Relaxed structures: Sc4BiTe3

In Sc4BiTe3, one Bi atom in 4 was replaced by Mn, In or Pb. All runs used one cell of 32 atoms, in which the atoms and the lattice relaxed.

Sc4BiTe3 (I4/mmm), relaxed in HSE06:
{"group": "I4/mmm", "cell": {"a": 5.884, "c": 11.783}, "sites": [["Bi", "2a", 0, 0, 0], ["Sc", "4c", 0, 0.5, 0], ["Sc", "4e", 0, 0, 0.2528], ["Te", "2b", 0, 0, 0.5], ["Te", "4d", 0, 0.5, 0.25]]}

Sc4BiTe3 (I4/mmm), relaxed in HISS:
{"group": "I4/mmm", "cell": {"a": 5.879, "c": 11.775}, "sites": [["Bi", "2a", 0, 0, 0], ["Sc", "4c", 0, 0.5, 0], ["Sc", "4e", 0, 0, 0.2533], ["Te", "2b", 0, 0, 0.5], ["Te", "4d", 0, 0.5, 0.25]]}

Mn substituting for Bi in Sc4BiTe3 (I4/mmm), 1 in 4, relaxed in r2SCAN:
{"group": "I4/mmm", "cell": {"a": 8.342, "c": 23.789}, "sites": [["Bi", "2b", 0, 0, 0.5], ["Bi", "4d", 0, 0.5, 0.25], ["Mn", "2a", 0, 0, 0], ["Sc", "4e", 0, 0, 0.0932], ["Sc", "4e", 0, 0, 0.3807], ["Sc", "8f", 0.25, 0.25, 0.25], ["Sc", "8g", 0, 0.5, 0.126], ["Sc", "8h", 0.2166, 0.2166, 0], ["Te", "4c", 0, 0.5, 0], ["Te", "4e", 0, 0, 0.2511], ["Te", "16m", 0.249, 0.249, 0.126]]}

Mn substituting for Bi in Sc4BiTe3 (I4/mmm), 1 in 4, relaxed in PBEsol:
{"group": "I4/mmm", "cell": {"a": 8.223, "c": 23.367}, "sites": [["Bi", "2b", 0, 0, 0.5], ["Bi", "4d", 0, 0.5, 0.25], ["Mn", "2a", 0, 0, 0], ["Sc", "4e", 0, 0, 0.0964], ["Sc", "4e", 0, 0, 0.3782], ["Sc", "8f", 0.25, 0.25, 0.25], ["Sc", "8g", 0, 0.5, 0.1249], ["Sc", "8h", 0.2181, 0.2181, 0], ["Te", "4c", 0, 0.5, 0], ["Te", "4e", 0, 0, 0.2475], ["Te", "16m", 0.2491, 0.2491, 0.1258]]}

Mn substituting for Bi in Sc4BiTe3 (I4/mmm), 1 in 4, relaxed in HSE06:
{"group": "I4/mmm", "cell": {"a": 8.308, "c": 23.723}, "sites": [["Bi", "2b", 0, 0, 0.5], ["Bi", "4d", 0, 0.5, 0.25], ["Mn", "2a", 0, 0, 0], ["Sc", "4e", 0, 0, 0.0926], ["Sc", "4e", 0, 0, 0.3807], ["Sc", "8f", 0.25, 0.25, 0.25], ["Sc", "8g", 0, 0.5, 0.1263], ["Sc", "8h", 0.2155, 0.2155, 0], ["Te", "4c", 0, 0.5, 0], ["Te", "4e", 0, 0, 0.2512], ["Te", "16m", 0.2491, 0.2491, 0.1263]]}

Mn substituting for Bi in Sc4BiTe3 (I4/mmm), 1 in 4, relaxed in HISS:
{"group": "I4/mmm", "cell": {"a": 8.309, "c": 23.766}, "sites": [["Bi", "2b", 0, 0, 0.5], ["Bi", "4d", 0, 0.5, 0.25], ["Mn", "2a", 0, 0, 0], ["Sc", "4e", 0, 0, 0.092], ["Sc", "4e", 0, 0, 0.3813], ["Sc", "8f", 0.25, 0.25, 0.25], ["Sc", "8g", 0, 0.5, 0.1265], ["Sc", "8h", 0.2142, 0.2142, 0], ["Te", "4c", 0, 0.5, 0], ["Te", "4e", 0, 0, 0.2521], ["Te", "16m", 0.2494, 0.2494, 0.1267]]}

In substituting for Bi in Sc4BiTe3 (I4/mmm), 1 in 4, relaxed in r2SCAN:
{"group": "I4/mmm", "cell": {"a": 8.357, "c": 23.662}, "sites": [["Bi", "2b", 0, 0, 0.5], ["Bi", "4d", 0, 0.5, 0.25], ["In", "2a", 0, 0, 0], ["Sc", "4e", 0, 0, 0.1203], ["Sc", "4e", 0, 0, 0.3758], ["Sc", "8f", 0.25, 0.25, 0.25], ["Sc", "8g", 0, 0.5, 0.1255], ["Sc", "8h", 0.2431, 0.2431, 0], ["Te", "4c", 0, 0.5, 0], ["Te", "4e", 0, 0, 0.2486], ["Te", "16m", 0.2498, 0.2498, 0.3749]]}

In substituting for Bi in Sc4BiTe3 (I4/mmm), 1 in 4, relaxed in PBEsol:
{"group": "I4/mmm", "cell": {"a": 8.244, "c": 23.32}, "sites": [["Bi", "2b", 0, 0, 0.5], ["Bi", "4d", 0, 0.5, 0.25], ["In", "2a", 0, 0, 0], ["Sc", "4e", 0, 0, 0.1216], ["Sc", "4e", 0, 0, 0.3745], ["Sc", "8f", 0.25, 0.25, 0.25], ["Sc", "8g", 0, 0.5, 0.1244], ["Sc", "8h", 0.2443, 0.2443, 0], ["Te", "4c", 0, 0.5, 0], ["Te", "4e", 0, 0, 0.2482], ["Te", "16m", 0.2498, 0.2498, 0.3749]]}

In substituting for Bi in Sc4BiTe3 (I4/mmm), 1 in 4, relaxed in HSE06:
{"group": "I4/mmm", "cell": {"a": 8.317, "c": 23.554}, "sites": [["Bi", "2b", 0, 0, 0.5], ["Bi", "4d", 0, 0.5, 0.25], ["In", "2a", 0, 0, 0], ["Sc", "4e", 0, 0, 0.1203], ["Sc", "4e", 0, 0, 0.3755], ["Sc", "8f", 0.25, 0.25, 0.25], ["Sc", "8g", 0, 0.5, 0.1254], ["Sc", "8h", 0.243, 0.243, 0], ["Te", "4c", 0, 0.5, 0], ["Te", "4e", 0, 0, 0.2483], ["Te", "16m", 0.2496, 0.2496, 0.3748]]}

In substituting for Bi in Sc4BiTe3 (I4/mmm), 1 in 4, relaxed in HISS:
{"group": "I4/mmm", "cell": {"a": 8.311, "c": 23.555}, "sites": [["Bi", "2b", 0, 0, 0.5], ["Bi", "4d", 0, 0.5, 0.25], ["In", "2a", 0, 0, 0], ["Sc", "4e", 0, 0, 0.1198], ["Sc", "4e", 0, 0, 0.3758], ["Sc", "8f", 0.25, 0.25, 0.25], ["Sc", "8g", 0, 0.5, 0.1258], ["Sc", "8h", 0.2425, 0.2425, 0], ["Te", "4c", 0, 0.5, 0], ["Te", "4e", 0, 0, 0.2483], ["Te", "16m", 0.2495, 0.2495, 0.3748]]}

Pb substituting for Bi in Sc4BiTe3 (I4/mmm), 1 in 4, relaxed in r2SCAN:
{"group": "I4/mmm", "cell": {"a": 8.363, "c": 23.68}, "sites": [["Bi", "2b", 0, 0, 0.5], ["Bi", "4d", 0, 0.5, 0.25], ["Pb", "2a", 0, 0, 0], ["Sc", "4e", 0, 0, 0.1226], ["Sc", "4e", 0, 0, 0.3752], ["Sc", "8f", 0.25, 0.25, 0.25], ["Sc", "8g", 0, 0.5, 0.1252], ["Sc", "8h", 0.2466, 0.2466, 0], ["Te", "4c", 0, 0.5, 0], ["Te", "4e", 0, 0, 0.2492], ["Te", "16m", 0.2499, 0.2499, 0.375]]}

Pb substituting for Bi in Sc4BiTe3 (I4/mmm), 1 in 4, relaxed in PBEsol:
{"group": "I4/mmm", "cell": {"a": 8.25, "c": 23.351}, "sites": [["Bi", "2b", 0, 0, 0.5], ["Bi", "4d", 0, 0.5, 0.25], ["Pb", "2a", 0, 0, 0], ["Sc", "4e", 0, 0, 0.1237], ["Sc", "4e", 0, 0, 0.3741], ["Sc", "8f", 0.25, 0.25, 0.25], ["Sc", "8g", 0, 0.5, 0.1243], ["Sc", "8h", 0.2472, 0.2472, 0], ["Te", "4c", 0, 0.5, 0], ["Te", "4e", 0, 0, 0.2491], ["Te", "16m", 0.2499, 0.2499, 0.375]]}

Pb substituting for Bi in Sc4BiTe3 (I4/mmm), 1 in 4, relaxed in HSE06:
{"group": "I4/mmm", "cell": {"a": 8.32, "c": 23.569}, "sites": [["Bi", "2b", 0, 0, 0.5], ["Bi", "4d", 0, 0.5, 0.25], ["Pb", "2a", 0, 0, 0], ["Sc", "4e", 0, 0, 0.1229], ["Sc", "4e", 0, 0, 0.3745], ["Sc", "8f", 0.25, 0.25, 0.25], ["Sc", "8g", 0, 0.5, 0.1246], ["Sc", "8h", 0.2466, 0.2466, 0], ["Te", "4c", 0, 0.5, 0], ["Te", "4e", 0, 0, 0.2491], ["Te", "16m", 0.2497, 0.2497, 0.3749]]}

Pb substituting for Bi in Sc4BiTe3 (I4/mmm), 1 in 4, relaxed in HISS:
{"group": "I4/mmm", "cell": {"a": 8.314, "c": 23.559}, "sites": [["Bi", "2b", 0, 0, 0.5], ["Bi", "4d", 0, 0.5, 0.25], ["Pb", "2a", 0, 0, 0], ["Sc", "4e", 0, 0, 0.1227], ["Sc", "4e", 0, 0, 0.3746], ["Sc", "8f", 0.25, 0.25, 0.25], ["Sc", "8g", 0, 0.5, 0.1246], ["Sc", "8h", 0.2464, 0.2464, 0], ["Te", "4c", 0, 0.5, 0], ["Te", "4e", 0, 0, 0.249], ["Te", "16m", 0.2497, 0.2497, 0.3749]]}
